Relaxed structures: HfVSiGe

In HfVSiGe, every V atom was replaced by Zr or Nb. Each began in the structure of HfVSiGe, and the atoms and the lattice relaxed within its symmetry.

HfNbSiGe (Pmmm), unstable to distortion according to a learned potential, relaxed in PBE (VASP):
{"group": "Pmmm", "cell": {"a": 3.764, "b": 4.814, "c": 7.656}, "sites": [["Ge", "2q", 0, 0, 0.2555], ["Hf", "1b", 0.5, 0, 0], ["Hf", "1e", 0, 0.5, 0], ["Nb", "1d", 0.5, 0, 0.5], ["Nb", "1g", 0, 0.5, 0.5], ["Si", "2t", 0.5, 0.5, 0.2574]]}

HfNbSiGe (Pmm2), held on the lattice of HfVSiGe, relaxed in PBE (VASP):
{"group": "Pmm2", "cell": {"a": 3.673, "b": 7.52, "c": 4.648}, "sites": [["Ge", "2g", 0, 0.2549, 0.5504], ["Hf", "1a", 0, 0, 0.051], ["Hf", "1c", 0.5, 0, 0.551], ["Nb", "1b", 0, 0.5, 0.0512], ["Nb", "1d", 0.5, 0.5, 0.5513], ["Si", "2h", 0.5, 0.2567, 0.0503]]}
